HfCo3C4 (P63/m)

The starting structure is that of HfIr3B4 (P63/m), with Ir replaced by Co, and B replaced by C.

VASP relaxed the atoms and the lattice in PBE, with PBE PAW potentials (C, Co, Hf_pv), a 520 eV cutoff, Gaussian smearing of 0.1 eV and 4×4×9 k-points along the computed cell's own vectors. The spins are collinear and spin–orbit coupling is left out, so no moment has an orbital part. An atom's moment is the part within a sphere round it, so the atoms' moments needn't add up to the cell's.

Computing times, on virtual CPUs of a shared server
Method | k-points | Work | Runs | Total CPU time
PBE (VASP) | 4×4×9 | 1 cell of 16 atoms, relaxed | 8 | 75 min
A total includes any relaxation, mostly from another method's geometry, and further runs for band edges, spin states, other properties or references, whose cells and meshes can differ.

A machine-learned potential finds that the relaxed structure, once disturbed, distorts and gains about 81 meV per atom or more. The atoms moved far, or the cell changed much in shape, as it relaxed. So its bonds may not be those of the starting structure. The PBE formation energy is against the pure elements, each relaxed by the same method, and has no fitted corrections. In a test on known compounds, such values lay typically 0.05 eV per atom from measured enthalpies, and over 0.18 in one case of ten.

The crystal is hexagonal, P63/m (No. 176), with a = 7.738 Å, c = 3.029 Å. These and the sites are of the conventional cell, and the computed one has 16 atoms.

Element | Site | Position | Spin moment in PBE (μB)
C | 2b | 0, 0, 0 | 0.00
C | 6h | 0.2794, 0.4192, 1/4 | 0.00
Co | 6h | 0.2695, 0.0077, 1/4 | 0.00
Hf | 2d | 2/3, 1/3, 1/4 | 0.00

Net spin moment of the 16-atom cell: PBE gives 0.00 μB
Formation energy: PBE gives 0.374 eV/atom
Volume: PBE gives 9.82 Å³ per atom

In PBE the state given has no atom with a moment of 0.1 μB or more, and no gap or one of under 0.1 eV. Its spins started with sizes of 2.5 μB on Co. The crystal was first relaxed from a start with parallel spins, and two other patterns of signs were then tried at that geometry. Both ended with much the same moments as the first. An order that wasn't tried may lie lower. The relaxation kept the symmetry of the atoms and their starting spins. Any distortions of under 0.02 Å were then averaged out.

As the formation energy is positive, the crystal is unstable against its elements in this method.